Computed properties of Ni2AlSi2 (P-3m1)

Ni2AlSi2 was derived from Co2AlSi2 (P-3m1) by replacing Co by Ni.

Method
Structure relaxed by r2SCAN in our DFT code. Relaxed separately: the hybrid HSE06 (our DFT code), PBEsol (our DFT code) and the machine-learned potential MACE-MPA-0.

Computing times, on virtual CPUs of a shared AMD EPYC server
Method | k-points | One run
r2SCAN (our DFT code) | 12×12×9 | 42 s on 1 CPU
PBEsol (our DFT code) | 12×12×9 | 31 s on 1 CPU
rMS-RPBEl (VASP) | 12×12×9 | not given
r2SCAN+rVV10 (our DFT code) | 12×12×9 | 59 s on 1 CPU
HSE06 (our DFT code) | 10×10×7 | 30 s on 4 CPUs
RPA@PBEsol (VASP) | n/a | not given
MACE-MPA-0 | n/a | under 1 s on 1 CPU
One run is the wall time to compute the 5-atom cell from scratch, at fixed geometry with those k-points, plus any analysis of its bands, orbitals and charges, which differs between methods. The RPA's time for a cell covers about twenty starts of its program, on the primitive cell and several k-meshes, which count as one run.

The properties listed below are for a state with no moment on Ni. HSE06 tends to make a metal's bands too wide and its moments too large, so a GGA is often nearer to measurement. The density of states is a broadened average over interpolated bands, and can be 20% or more from the value at the Fermi level itself.

Structure
{"space_group": "P-3m1 (No. 164)", "abc_angstrom": [3.936, 3.936, 4.663], "angles": [90, 90, 120], "sites": [["Al", "1a", 0, 0, 0], ["Si", "2d", 0.6667, 0.3333, 0.3424], ["Ni", "2d", 0.3333, 0.6667, 0.176]]}

Properties
Property | r2SCAN | HSE06 | PBEsol | MACE-MPA-0
Formation energy (eV/atom) | −0.425 | −0.466 | −0.488 | −0.465
Volume per atom (Å³) | 12.51 | 12.48 | 12.51 | 12.70
Bulk modulus (GPa) | n/a | 169 | 167 | 151
Density of states at E_F (states/eV per atom) | 0.24 | 0.20 | 0.28 | n/a
Shear modulus (GPa) | n/a | 66 | 59 | 62
Debye temperature from elasticity (K) | n/a | 504 | 480 | 493
Highest phonon at Γ (cm⁻¹) | 415 | 414 | 411 | 386

It has no band gap in r2SCAN, and the states at the Fermi level are mainly Ni d and Si p. It has none in HSE06 either.

Stability
At 0 K, r2SCAN finds no imaginary vibration at the zone centre. The RPA's numerical error is about 5 meV per atom in a crystal with a clear gap and 15 in one without (40 in a magnetic metal), or at times three times that, so it doesn't resolve smaller differences. Its formation energies count from magnetic elements whose own energies can be 0.1 to 0.2 eV per atom off. In RPA@PBEsol (VASP), at the r2SCAN geometry and so with some strain energy, this crystal's formation energy from the elements is −0.330 eV/atom.